Relaxed structures: Sr2LaFe3O9

In Sr2LaFe3O9, a fraction x of the Sr atoms was replaced by Ca. Every composition used one cell of 15 atoms with 2 of these sites, and the atoms and the lattice relaxed.

Sr2LaFe3O9 (P-3m1), spin-polarized, relaxed in BEEF-vdW (VASP):
{"group": "P-3m1", "cell": {"a": 5.484, "c": 6.711}, "sites": [["Fe", "1b", 0, 0, 0.5], ["Fe", "2d", "1/3", "2/3", 0.8316], ["La", "1a", 0, 0, 0], ["O", "3e", 0, 0.5, 0], ["O", "6i", 0.1642, 0.3285, 0.6723], ["Sr", "2d", "1/3", "2/3", 0.3358]]}

SrCaLaFe3O9 (P3m1), spin-polarized, unstable to distortion according to a learned potential, relaxed in PBEsol (VASP):
{"group": "P3m1", "cell": {"a": 5.342, "c": 6.539}, "sites": [["Ca", "1b", "1/3", "2/3", 0.3331], ["Fe", "1a", 0, 0, 0.5], ["Fe", "1b", "1/3", "2/3", 0.8307], ["Fe", "1c", "2/3", "1/3", 0.1692], ["La", "1a", 0, 0, 0.0026], ["O", "3d", 0.0027, 0.5014, 0.0033], ["O", "3d", 0.1655, 0.3311, 0.669], ["O", "3d", 0.3287, 0.1644, 0.3286], ["Sr", "1c", "2/3", "1/3", 0.6615]]}

SrCaLaFe3O9 (P3m1), spin-polarized, unstable to distortion according to a learned potential, relaxed in BEEF-vdW (VASP):
{"group": "P3m1", "cell": {"a": 5.451, "c": 6.673}, "sites": [["Ca", "1b", "1/3", "2/3", 0.3317], ["Fe", "1a", 0, 0, 0.5003], ["Fe", "1b", "1/3", "2/3", 0.8303], ["Fe", "1c", "2/3", "1/3", 0.1693], ["La", "1a", 0, 0, 0.0038], ["O", "3d", 0.0026, 0.5013, 0.0032], ["O", "3d", 0.1654, 0.3308, 0.6694], ["O", "3d", 0.3285, 0.1642, 0.3283], ["Sr", "1c", "2/3", "1/3", 0.662]]}

Ca2LaFe3O9 (P-3m1), spin-polarized, unstable to distortion according to a learned potential, relaxed in PBEsol (VASP):
{"group": "P-3m1", "cell": {"a": 5.31, "c": 6.507}, "sites": [["Ca", "2d", "1/3", "2/3", 0.3409], ["Fe", "1b", 0, 0, 0.5], ["Fe", "2d", "1/3", "2/3", 0.831], ["La", "1a", 0, 0, 0], ["O", "3e", 0, 0.5, 0], ["O", "6i", 0.1658, 0.3317, 0.6682]]}

Ca2LaFe3O9 (P-3m1), spin-polarized, unstable to distortion according to a learned potential, relaxed in BEEF-vdW (VASP):
{"group": "P-3m1", "cell": {"a": 5.417, "c": 6.637}, "sites": [["Ca", "2d", "1/3", "2/3", 0.3395], ["Fe", "1b", 0, 0, 0.5], ["Fe", "2d", "1/3", "2/3", 0.8306], ["La", "1a", 0, 0, 0], ["O", "3e", 0, 0.5, 0], ["O", "6i", 0.1656, 0.3312, 0.6686]]}
